Relaxed structures: YScInAl

One point defect at a time was put into YScInAl: Sc vacancy; Sc-on-Y antisite; Y-on-In antisite. The perfect cell has 32 atoms. Its lattice was held, and the atoms relaxed.

A neutral Sc vacancy in YScInAl (P4mm), 32-atom cell, relaxed in r2SCAN:
{"group": "I4mm", "cell": {"a": 10.064, "c": 14.405}, "sites": [["Al", "8d", 0, 0.2366, 0.6354], ["Al", "8d", 0, 0.2522, 0.1287], ["In", "8d", 0, 0.2323, 0.8499], ["In", "8d", 0, 0.2523, 0.3597], ["Sc", "2a", 0, 0, 0.2395], ["Sc", "4b", 0, 0.5, 0.2395], ["Sc", "8c", 0.2467, 0.2467, 0.2383], ["Y", "2a", 0, 0, 0.0034], ["Y", "2a", 0, 0, 0.4993], ["Y", "4b", 0, 0.5, 0.4992], ["Y", "8c", 0.2494, 0.2494, 0.9997]]}

A neutral Sc vacancy in YScInAl (P4mm), 32-atom cell, relaxed in PBEsol:
{"group": "I4mm", "cell": {"a": 9.959, "c": 14.252}, "sites": [["Al", "8d", 0, 0.2312, 0.6358], ["Al", "8d", 0, 0.2507, 0.1283], ["In", "8d", 0, 0.2333, 0.8506], ["In", "8d", 0, 0.2543, 0.3598], ["Sc", "2a", 0, 0, 0.241], ["Sc", "4b", 0, 0.5, 0.2375], ["Sc", "8c", 0.2465, 0.2465, 0.2386], ["Y", "2a", 0, 0, 0.0029], ["Y", "2a", 0, 0, 0.4953], ["Y", "4b", 0, 0.5, 0.0001], ["Y", "8c", 0.2497, 0.2497, 0.9998]]}

A neutral Sc-on-Y antisite in YScInAl (P4mm), 32-atom cell, relaxed in r2SCAN:
{"group": "I4mm", "cell": {"a": 10.064, "c": 14.405}, "sites": [["Al", "8d", 0, 0.2443, 0.1276], ["Al", "8d", 0, 0.2487, 0.629], ["In", "8d", 0, 0.2463, 0.8599], ["In", "8d", 0, 0.2503, 0.3584], ["Sc", "2a", 0, 0, 0], ["Sc", "2a", 0, 0, 0.2386], ["Sc", "2a", 0, 0, 0.739], ["Sc", "4b", 0, 0.5, 0.2381], ["Sc", "8c", 0.2499, 0.2499, 0.7387], ["Y", "2a", 0, 0, 0.4985], ["Y", "4b", 0, 0.5, 0.0003], ["Y", "8c", 0.2482, 0.2482, 0.9994]]}

A neutral Sc-on-Y antisite in YScInAl (P4mm), 32-atom cell, relaxed in PBEsol:
{"group": "I4mm", "cell": {"a": 9.959, "c": 14.252}, "sites": [["Al", "8d", 0, 0.2455, 0.1272], ["Al", "8d", 0, 0.2496, 0.6284], ["In", "8d", 0, 0.2457, 0.8605], ["In", "8d", 0, 0.2496, 0.3589], ["Sc", "2a", 0, 0, 0.0002], ["Sc", "2a", 0, 0, 0.2379], ["Sc", "2a", 0, 0, 0.7383], ["Sc", "4b", 0, 0.5, 0.239], ["Sc", "8c", 0.2498, 0.2498, 0.7389], ["Y", "2a", 0, 0, 0.4988], ["Y", "4b", 0, 0.5, 0.4994], ["Y", "8c", 0.2485, 0.2485, 0.9993]]}

A neutral Y-on-In antisite in YScInAl (P4mm), 32-atom cell, relaxed in r2SCAN:
{"group": "I4mm", "cell": {"a": 10.064, "c": 14.405}, "sites": [["Al", "2a", 0, 0, 0.3643], ["Al", "2a", 0, 0, 0.8869], ["Al", "4b", 0, 0.5, 0.3833], ["Al", "8c", 0.2495, 0.2495, 0.3795], ["In", "2a", 0, 0, 0.6124], ["In", "4b", 0, 0.5, 0.1038], ["In", "8c", 0.2387, 0.2387, 0.1072], ["Sc", "8d", 0, 0.2441, 0.4904], ["Sc", "8d", 0, 0.2508, 0.9838], ["Y", "2a", 0, 0, 0.1163], ["Y", "8d", 0, 0.2495, 0.7488], ["Y", "8d", 0, 0.2602, 0.2529]]}

A neutral Y-on-In antisite in YScInAl (P4mm), 32-atom cell, relaxed in PBEsol:
{"group": "I4mm", "cell": {"a": 9.959, "c": 14.252}, "sites": [["Al", "2a", 0, 0, 0.3654], ["Al", "2a", 0, 0, 0.8852], ["Al", "4b", 0, 0.5, 0.3827], ["Al", "8c", 0.2494, 0.2494, 0.3791], ["In", "2a", 0, 0, 0.6129], ["In", "4b", 0, 0.5, 0.1041], ["In", "8c", 0.2402, 0.2402, 0.1078], ["Sc", "8d", 0, 0.2444, 0.4902], ["Sc", "8d", 0, 0.25, 0.9845], ["Y", "2a", 0, 0, 0.117], ["Y", "8d", 0, 0.2503, 0.7489], ["Y", "8d", 0, 0.2588, 0.2521]]}
